Relaxed structures: PtGaSi

One point defect at a time was put into PtGaSi: Si vacancy; Ga vacancy; Si-on-Ga antisite. The perfect cell has 48 atoms. Its lattice was held, and the atoms relaxed.

A neutral Si vacancy in PtGaSi (F-43m), 48-atom cell, relaxed in r2SCAN:
{"group": "I-43m", "cell": {"a": 11.691}, "sites": [["Ga", "8c", 0.2429, 0.2429, 0.2429], ["Ga", "12d", 0, 0.25, 0.5], ["Ga", "12e", 0, 0, 0.2374], ["Pt", "8c", 0.1343, 0.1343, 0.8657], ["Pt", "24g", 0.1231, 0.1231, 0.3733], ["Si", "6b", 0, 0, 0.5], ["Si", "24g", 0.001, 0.2513, 0.7487]]}

A neutral Si vacancy in PtGaSi (F-43m), 48-atom cell, relaxed in PBEsol:
{"group": "I-43m", "cell": {"a": 11.672}, "sites": [["Ga", "8c", 0.2419, 0.2419, 0.2419], ["Ga", "12d", 0, 0.25, 0.5], ["Ga", "12e", 0, 0, 0.2343], ["Pt", "8c", 0.1354, 0.1354, 0.8646], ["Pt", "24g", 0.122, 0.122, 0.3728], ["Si", "6b", 0, 0, 0.5], ["Si", "24g", 0.0018, 0.252, 0.748]]}

A neutral Ga vacancy in PtGaSi (F-43m), 48-atom cell, relaxed in r2SCAN:
{"group": "I-43m", "cell": {"a": 11.691}, "sites": [["Ga", "6b", 0, 0, 0.5], ["Ga", "24g", 0.0011, 0.247, 0.753], ["Pt", "8c", 0.1199, 0.1199, 0.1199], ["Pt", "24g", 0.1235, 0.3727, 0.3727], ["Si", "8c", 0.2465, 0.2465, 0.2465], ["Si", "12d", 0, 0.25, 0.5], ["Si", "12e", 0, 0, 0.25]]}

A neutral Ga vacancy in PtGaSi (F-43m), 48-atom cell, relaxed in PBEsol:
{"group": "I-43m", "cell": {"a": 11.672}, "sites": [["Ga", "6b", 0, 0, 0.5], ["Ga", "24g", 0.001, 0.2469, 0.7531], ["Pt", "8c", 0.1188, 0.1188, 0.1188], ["Pt", "24g", 0.1232, 0.3727, 0.3727], ["Si", "8c", 0.2461, 0.2461, 0.2461], ["Si", "12d", 0, 0.25, 0.5], ["Si", "12e", 0, 0, 0.2498]]}

A neutral Si-on-Ga antisite in PtGaSi (F-43m), 48-atom cell, relaxed in r2SCAN:
{"group": "I-43m", "cell": {"a": 11.691}, "sites": [["Ga", "6b", 0, 0, 0.5], ["Ga", "24g", 0.0001, 0.2484, 0.7516], ["Pt", "8c", 0.12, 0.12, 0.12], ["Pt", "24g", 0.1237, 0.374, 0.374], ["Si", "2a", 0, 0, 0], ["Si", "8c", 0.2481, 0.2481, 0.2481], ["Si", "12d", 0, 0.25, 0.5], ["Si", "12e", 0, 0, 0.2525]]}

A neutral Si-on-Ga antisite in PtGaSi (F-43m), 48-atom cell, relaxed in PBEsol:
{"group": "I-43m", "cell": {"a": 11.672}, "sites": [["Ga", "6b", 0, 0, 0.5], ["Ga", "24g", 0, 0.2485, 0.2485], ["Pt", "8c", 0.1202, 0.1202, 0.1202], ["Pt", "24g", 0.124, 0.3741, 0.3741], ["Si", "2a", 0, 0, 0], ["Si", "8c", 0.2481, 0.2481, 0.2481], ["Si", "12d", 0, 0.25, 0.5], ["Si", "12e", 0, 0, 0.2521]]}
